Relaxed structures: SnPtS3Se

Biaxial strain was applied to SnPtS3Se in the (0001) plane. Positive strain is tensile. Indices refer to the conventional cell of the ordered crystal (P3m1). The atoms and the rest of the lattice relaxed, so that the only stress is the imposed one.

SnPtS3Se (P3m1), relaxed in PBE+D3(BJ) (GPAW):
{"group": "P3m1", "cell": {"a": 3.646, "c": 11.011}, "sites": [["Pt", "1b", "1/3", "2/3", 0.3686], ["S", "1a", 0, 0, 0.0212], ["S", "1a", 0, 0, 0.4762], ["S", "1c", "2/3", "1/3", 0.2619], ["Se", "1b", "1/3", "2/3", 0.7366], ["Sn", "1c", "2/3", "1/3", 0.8856]]}

SnPtS3Se (P3m1), -0.8% biaxial strain in the (0001) plane, relaxed in PBE+D3(BJ) (GPAW):
{"group": "P3m1", "cell": {"a": 3.616, "c": 11.104}, "sites": [["Pt", "1b", "1/3", "2/3", 0.3689], ["S", "1a", 0, 0, 0.0206], ["S", "1a", 0, 0, 0.4771], ["S", "1c", "2/3", "1/3", 0.2617], ["Se", "1b", "1/3", "2/3", 0.7366], ["Sn", "1c", "2/3", "1/3", 0.8853]]}

SnPtS3Se (P3m1), +0.8% biaxial strain in the (0001) plane, relaxed in PBE+D3(BJ) (GPAW):
{"group": "P3m1", "cell": {"a": 3.674, "c": 10.917}, "sites": [["Pt", "1b", "1/3", "2/3", 0.3681], ["S", "1a", 0, 0, 0.022], ["S", "1a", 0, 0, 0.4752], ["S", "1c", "2/3", "1/3", 0.262], ["Se", "1b", "1/3", "2/3", 0.7367], ["Sn", "1c", "2/3", "1/3", 0.886]]}

SnPtS3Se (P3m1), +1.6% biaxial strain in the (0001) plane, relaxed in PBE+D3(BJ) (GPAW):
{"group": "P3m1", "cell": {"a": 3.703, "c": 10.82}, "sites": [["Pt", "1b", "1/3", "2/3", 0.3678], ["S", "1a", 0, 0, 0.0226], ["S", "1a", 0, 0, 0.4744], ["S", "1c", "2/3", "1/3", 0.2621], ["Se", "1b", "1/3", "2/3", 0.7367], ["Sn", "1c", "2/3", "1/3", 0.8864]]}

SnPtS3Se (P3m1), +1.6% biaxial strain in the (0001) plane, other dimensions held, relaxed in PBE+D3(BJ) (GPAW):
{"group": "P3m1", "cell": {"a": 3.703, "c": 11.011}, "sites": [["Pt", "1b", "1/3", "2/3", 0.3682], ["S", "1a", 0, 0, 0.0201], ["S", "1a", 0, 0, 0.4732], ["S", "1c", "2/3", "1/3", 0.264], ["Se", "1b", "1/3", "2/3", 0.7385], ["Sn", "1c", "2/3", "1/3", 0.886]]}
